Relaxed structures: Be2SnGeP4

In Be2SnGeP4, one Ge atom in 4 was replaced by Si or Pb. All runs used one cell of 32 atoms, in which the atoms and the lattice relaxed.

Be2SnGeP4 (I-4), relaxed in HSE06 (VASP):
{"group": "I-4", "cell": {"a": 5.279, "c": 10.616}, "sites": [["Be", "2a", 0, 0, 0], ["Be", "2d", 0, 0.5, 0.75], ["Ge", "2c", 0, 0.5, 0.25], ["P", "8g", 0.2119, 0.2353, 0.8699], ["Sn", "2b", 0, 0, 0.5]]}

Si substituting for Ge in Be2SnGeP4 (I-4), 1 in 4, relaxed in HSE06 (VASP):
{"group": "I-4", "cell": {"a": 7.453, "c": 21.177}, "sites": [["Be", "4e", 0, 0, 0.2498], ["Be", "4f", 0, 0.5, 0.001], ["Be", "8g", 0.2485, 0.7488, 0.6255], ["Ge", "2a", 0, 0, 0], ["Ge", "2b", 0, 0, 0.5], ["Ge", "2c", 0, 0.5, 0.25], ["P", "8g", 0.0261, 0.7552, 0.6919], ["P", "8g", 0.0264, 0.2604, 0.4392], ["P", "8g", 0.0266, 0.2625, 0.9403], ["P", "8g", 0.0266, 0.762, 0.19], ["Si", "2d", 0, 0.5, 0.75], ["Sn", "8g", 0.2486, 0.7489, 0.8745]]}

Si substituting for Ge in Be2SnGeP4 (I-4), 1 in 4, relaxed in PBEsol (GPAW):
{"group": "I-4", "cell": {"a": 7.457, "c": 21.139}, "sites": [["Be", "4e", 0, 0, 0.2499], ["Be", "4f", 0, 0.5, 0.001], ["Be", "8g", 0.2483, 0.7488, 0.6255], ["Ge", "2a", 0, 0, 0], ["Ge", "2b", 0, 0, 0.5], ["Ge", "2c", 0, 0.5, 0.25], ["P", "8g", 0.0271, 0.7563, 0.692], ["P", "8g", 0.0276, 0.2618, 0.4392], ["P", "8g", 0.0278, 0.264, 0.9404], ["P", "8g", 0.0278, 0.7634, 0.1899], ["Si", "2d", 0, 0.5, 0.75], ["Sn", "8g", 0.2486, 0.7489, 0.8745]]}

Si substituting for Ge in Be2SnGeP4 (I-4), 1 in 4, relaxed in r2SCAN (VASP):
{"group": "I-4", "cell": {"a": 7.484, "c": 21.211}, "sites": [["Be", "4e", 0, 0, 0.2497], ["Be", "4f", 0, 0.5, 0.0009], ["Be", "8g", 0.2485, 0.7488, 0.6255], ["Ge", "2a", 0, 0, 0], ["Ge", "2b", 0, 0, 0.5], ["Ge", "2c", 0, 0.5, 0.25], ["P", "8g", 0.0257, 0.7545, 0.692], ["P", "8g", 0.0261, 0.2599, 0.4393], ["P", "8g", 0.0262, 0.2619, 0.9404], ["P", "8g", 0.0264, 0.7614, 0.19], ["Si", "2d", 0, 0.5, 0.75], ["Sn", "8g", 0.2488, 0.7489, 0.8745]]}

Pb substituting for Ge in Be2SnGeP4 (I-4), 1 in 4, relaxed in HSE06 (VASP):
{"group": "I-4", "cell": {"a": 7.516, "c": 21.399}, "sites": [["Be", "4e", 0, 0, 0.2507], ["Be", "4f", 0, 0.5, 0.5033], ["Be", "8g", 0.245, 0.7454, 0.1232], ["Ge", "2a", 0, 0, 0], ["Ge", "2b", 0, 0, 0.5], ["Ge", "2c", 0, 0.5, 0.25], ["P", "8g", 0.0255, 0.2591, 0.9389], ["P", "8g", 0.0255, 0.7606, 0.1903], ["P", "8g", 0.0258, 0.2662, 0.4428], ["P", "8g", 0.0277, 0.7815, 0.6842], ["Pb", "2d", 0, 0.5, 0.75], ["Sn", "8g", 0.2456, 0.7468, 0.3764]]}

Pb substituting for Ge in Be2SnGeP4 (I-4), 1 in 4, relaxed in PBEsol (GPAW):
{"group": "I-4", "cell": {"a": 7.518, "c": 21.359}, "sites": [["Be", "4e", 0, 0, 0.2505], ["Be", "4f", 0, 0.5, 0.5035], ["Be", "8g", 0.2443, 0.7454, 0.1232], ["Ge", "2a", 0, 0, 0], ["Ge", "2b", 0, 0, 0.5], ["Ge", "2c", 0, 0.5, 0.25], ["P", "8g", 0.0265, 0.7621, 0.1903], ["P", "8g", 0.0267, 0.2604, 0.9388], ["P", "8g", 0.0269, 0.2678, 0.4429], ["P", "8g", 0.0293, 0.7832, 0.6841], ["Pb", "2d", 0, 0.5, 0.75], ["Sn", "8g", 0.2456, 0.747, 0.3764]]}

Pb substituting for Ge in Be2SnGeP4 (I-4), 1 in 4, relaxed in r2SCAN (VASP):
{"group": "I-4", "cell": {"a": 7.55, "c": 21.437}, "sites": [["Be", "4e", 0, 0, 0.2509], ["Be", "4f", 0, 0.5, 0.5034], ["Be", "8g", 0.2448, 0.7453, 0.1231], ["Ge", "2a", 0, 0, 0], ["Ge", "2b", 0, 0, 0.5], ["Ge", "2c", 0, 0.5, 0.25], ["P", "8g", 0.0251, 0.7601, 0.1904], ["P", "8g", 0.0252, 0.2585, 0.939], ["P", "8g", 0.0254, 0.2658, 0.4429], ["P", "8g", 0.0277, 0.7818, 0.684], ["Pb", "2d", 0, 0.5, 0.75], ["Sn", "8g", 0.2456, 0.7469, 0.3764]]}
